Relaxed structures: In3PAs2

The P and As atoms of In3PAs2 were arranged in different patterns on the sites that they share. All patterns used one cell of 12 atoms with 6 of these sites, and the atoms and the lattice relaxed.

In3PAs2 (C2221), relaxed in r2SCAN (VASP):
{"group": "C222_1", "cell": {"a": 6.042, "b": 18.106, "c": 6.041}, "sites": [["As", "4b", 0, 0.2489, 0.75], ["As", "4b", 0, 0.417, 0.25], ["In", "4a", 0.2418, 0, 0.5], ["In", "8c", 0.2456, 0.1648, 0.0083], ["P", "4b", 0, 0.0818, 0.25]]}

In3PAs2 (C2221), relaxed in LDA (SIESTA):
{"group": "C222_1", "cell": {"a": 5.999, "b": 17.968, "c": 5.998}, "sites": [["As", "4b", 0, 0.2488, 0.75], ["As", "4b", 0, 0.4169, 0.25], ["In", "4a", 0.2418, 0, 0.5], ["In", "8c", 0.2456, 0.1648, 0.0086], ["P", "4b", 0, 0.0817, 0.25]]}

In3PAs2 (C222), relaxed in PBEsol (VASP):
{"group": "C222", "cell": {"a": 6.021, "b": 18.044, "c": 6.028}, "sites": [["As", "2a", 0, 0, 0], ["As", "2c", 0, 0.5, 0.5], ["As", "4g", 0, 0.3318, 0], ["In", "4k", 0.25, 0.25, 0.2612], ["In", "8l", 0.2455, 0.0853, 0.7471], ["P", "4h", 0, 0.1671, 0.5]]}

In3PAs2 (C222), relaxed in LDA (SIESTA):
{"group": "C222", "cell": {"a": 5.996, "b": 17.971, "c": 6.001}, "sites": [["As", "2a", 0, 0, 0], ["As", "2c", 0, 0.5, 0.5], ["As", "4g", 0, 0.3319, 0], ["In", "4k", 0.25, 0.25, 0.2607], ["In", "8l", 0.2456, 0.0852, 0.7472], ["P", "4h", 0, 0.1671, 0.5]]}

In3PAs2 (I-4m2), relaxed in LDA (SIESTA):
{"group": "I-4m2", "cell": {"a": 4.239, "c": 17.993}, "sites": [["As", "4e", 0, 0, 0.1648], ["In", "2d", 0, 0.5, 0.75], ["In", "4f", 0, 0.5, 0.0796], ["P", "2b", 0, 0, 0.5]]}
